Relaxed structures: NiCu3

In NiCu3, a fraction x of the Cu atoms was replaced by Ag. Every composition used one cell of 8 atoms with 6 of these sites, and the atoms and the lattice relaxed.

NiCu3 (C2/m), spin-polarized, relaxed in PBEsol:
{"group": "C2/m", "cell": {"a": 4.324, "b": 2.491, "c": 8.307, "beta": 99.93}, "sites": [["Cu", "2d", 0, 0.5, 0.5], ["Cu", "4i", 0.249, 0.5, 0.2468], ["Ni", "2a", 0, 0, 0]]}

NiCu3 (C2/m), spin-polarized, relaxed in r2SCAN (doubtful):
{"group": "C2/m", "cell": {"a": 4.333, "b": 2.504, "c": 8.342, "beta": 99.98}, "sites": [["Cu", "2d", 0, 0.5, 0.5], ["Cu", "4i", 0.249, 0.5, 0.247], ["Ni", "2a", 0, 0, 0]]}

NiCu2Ag (P2/m), spin-polarized, relaxed in PBEsol:
{"group": "P2/m", "cell": {"a": 4.459, "b": 2.633, "c": 8.639, "beta": 100.61}, "sites": [["Ag", "2m", 0.2503, 0, 0.751], ["Cu", "1f", 0, 0.5, 0.5], ["Cu", "1g", 0.5, 0, 0.5], ["Cu", "2n", 0.248, 0.5, 0.2438], ["Ni", "1a", 0, 0, 0], ["Ni", "1e", 0.5, 0.5, 0]]}

NiCu2Ag (P2/m), spin-polarized, relaxed in r2SCAN (doubtful):
{"group": "P2/m", "cell": {"a": 4.476, "b": 2.652, "c": 8.698, "beta": 100.63}, "sites": [["Ag", "2m", 0.2502, 0, 0.7507], ["Cu", "1f", 0, 0.5, 0.5], ["Cu", "1g", 0.5, 0, 0.5], ["Cu", "2n", 0.248, 0.5, 0.2439], ["Ni", "1a", 0, 0, 0], ["Ni", "1e", 0.5, 0.5, 0]]}

NiCuAg2 (C2/m), spin-polarized, relaxed in PBEsol:
{"group": "C2/m", "cell": {"a": 4.705, "b": 2.723, "c": 8.789, "beta": 100.35}, "sites": [["Ag", "4i", 0.2492, 0.5, 0.2479], ["Cu", "2d", 0, 0.5, 0.5], ["Ni", "2a", 0, 0, 0]]}

Ni2CuAg5 (P2/m), spin-polarized, relaxed in r2SCAN:
{"group": "P2/m", "cell": {"a": 4.787, "b": 2.78, "c": 9.115, "beta": 100.58}, "sites": [["Ag", "1g", 0.5, 0, 0.5], ["Ag", "2m", 0.2469, 0, 0.7566], ["Ag", "2n", 0.2462, 0.5, 0.2361], ["Cu", "1f", 0, 0.5, 0.5], ["Ni", "1a", 0, 0, 0], ["Ni", "1e", 0.5, 0.5, 0]]}

NiAg3 (C2/m), spin-polarized, relaxed in PBEsol:
{"group": "C2/m", "cell": {"a": 4.828, "b": 2.78, "c": 9.142, "beta": 100.1}, "sites": [["Ag", "2d", 0, 0.5, 0.5], ["Ag", "4i", 0.2447, 0.5, 0.2335], ["Ni", "2a", 0, 0, 0]]}

NiAg3 (C2/m), spin-polarized, relaxed in r2SCAN:
{"group": "C2/m", "cell": {"a": 4.867, "b": 2.811, "c": 9.251, "beta": 100.0}, "sites": [["Ag", "2d", 0, 0.5, 0.5], ["Ag", "4i", 0.2438, 0.5, 0.2328], ["Ni", "2a", 0, 0, 0]]}
